Pb3Sn2S2Se3 (R3m)

The starting structure is that of PbSe (Fm-3m), with 2/5 of the Pb replaced by Sn and 2/5 of the Se replaced by S in one ordered arrangement.

How was it computed?
VASP relaxed the cell in PBEsol, with PBE PAW potentials (S, Se, Sn_d, Pb_d), a 450 eV cutoff, Gaussian smearing of 0.02 eV. That geometry also served for the hybrid PBE0 (VASP). A copy was also relaxed with the machine-learned potential MACE-MPA-0.

Computing times, on virtual CPUs of a shared server
Method | k-points | Work | Runs | Total CPU time
PBEsol (VASP) | 7×7×2 | 6 cells of 10 atoms, relaxed, some with phonons and elastic constants | 112 | 10 h
PBE0 (VASP) | 4×4×1 | 6 cells of 10 atoms, fixed geometry | 6 | 61 min
MACE-MPA-0 | n/a | 6 cells of 10 atoms, relaxed, some with phonons and elastic constants | 176 | 1.4 min
This crystal was computed as one of a series. A total includes any relaxation, mostly from another method's geometry, and further runs for band edges, spin states, other properties or references, whose cells and meshes can differ.

The PBE0 k-mesh misses a band edge, which was reached by a step of 0.23 eV along the PBEsol bands. Spin-orbit coupling is left out of the properties listed below, though the crystal holds Pb. The formation energy's elemental references include the S8 molecule.

What does the calculation predict?
Property | PBEsol | PBE0 | MACE-MPA-0
Band gap (eV) | n/a | 0.58 | n/a
Formation energy (eV/atom) | −0.500 | n/a | −0.501
Volume per atom (Å³) | 26.42 | n/a | 28.31
Bulk modulus (GPa) | 56 | n/a | 33
Shear modulus (GPa) | 31 | n/a | 14

Local-orbital PBE in the program CP2K disagrees on the band gap, giving 0.30 eV. mBJ in the program VASP has no result, as it failed a test of convergence.

What is known of its stability?
The polar vibrations of monochalcogenides of Ge, Sn or Pb are sensitive to the pseudopotential, the basis and, with a narrow gap or none, the k-mesh. Under one functional, two programs can differ on them by tens of cm⁻¹, and even on whether the cell is stable, so a difference between methods needn't come from the functional. At 0 K, PBEsol finds no imaginary vibration at the zone centre.

Where are the atoms?
The crystal is trigonal (R3m). Its primitive cell in fractional coordinates:
a, b, c = 4.212, 4.212, 17.365 Å; α, β, γ = 96.97°, 96.97°, 60°
S 0.2986 0.2986 0.8958
S 0.9042 0.9042 0.7126
Se 0.503 0.503 0.5089
Se 0.0993 0.0993 0.2979
Se 0.6955 0.6955 0.0865
Sn 0.9955 0.9955 0.9866
Sn 0.6011 0.6011 0.8032
Pb 0.2045 0.2045 0.6135
Pb 0.8009 0.8009 0.4028
Pb 0.3974 0.3974 0.1922